Relaxed structures: GaAl2

Films of GaAl2 with (001) faces were cut to different thicknesses. Each has the bulk's composition, and bare surfaces. Indices refer to the conventional cell of the ordered crystal (Immm). On the cubic axes of the simpler crystal in which Al and Ga aren't told apart, (001) is of the type {110}. The in-plane lattice was held at the bulk's, and all atoms relaxed.

GaAl2 (Immm), relaxed in PBE (GPAW):
{"group": "Immm", "cell": {"a": 2.927, "b": 4.117, "c": 8.57}, "sites": [["Al", "4i", 0, 0, 0.1683], ["Ga", "2c", 0, 0, 0.5]]}

The (001) surface of GaAl2 (Immm), 4.3 Å film, relaxed in PBE (GPAW):
3
Lattice="4.1155 0 0 0 2.9258 0 0 0 15.9214" pbc="T T F"
Al 2.058 1.463 6.507
Ga 0 0 7.961
Al 2.058 1.463 9.414

The (001) surface of GaAl2 (Immm), 8.7 Å film, relaxed in PBE (GPAW):
6
Lattice="4.1155 0 0 0 2.9258 0 0 0 20.2591" pbc="T T F"
Al 2.058 1.463 6.711
Ga 0 0 7.906
Al 2.058 1.463 9.496
Al 0 0 10.763
Ga 2.058 1.463 12.354
Al 0 0 13.549

The (001) surface of GaAl2 (Immm), 13.0 Å film, relaxed in PBE (GPAW):
9
Lattice="4.1155 0 0 0 2.9258 0 0 0 24.5969" pbc="T T F"
Al 2.058 1.463 6.571
Ga 0 0 7.892
Al 2.058 1.463 9.432
Al 0 0 10.809
Ga 2.058 1.463 12.298
Al 0 0 13.788
Al 2.058 1.463 15.165
Ga 0 0 16.705
Al 2.058 1.463 18.026

The (001) surface of GaAl2 (Immm), 17.4 Å film, relaxed in PBE (GPAW):
12
Lattice="4.1155 0 0 0 2.9258 0 0 0 28.9346" pbc="T T F"
Al 2.058 1.463 6.603
Ga 0 0 7.885
Al 2.058 1.463 9.458
Al 0 0 10.816
Ga 2.058 1.463 12.321
Al 0 0 13.761
Al 2.058 1.463 15.173
Ga 0 0 16.613
Al 2.058 1.463 18.118
Al 0 0 19.477
Ga 2.058 1.463 21.05
Al 0 0 22.332
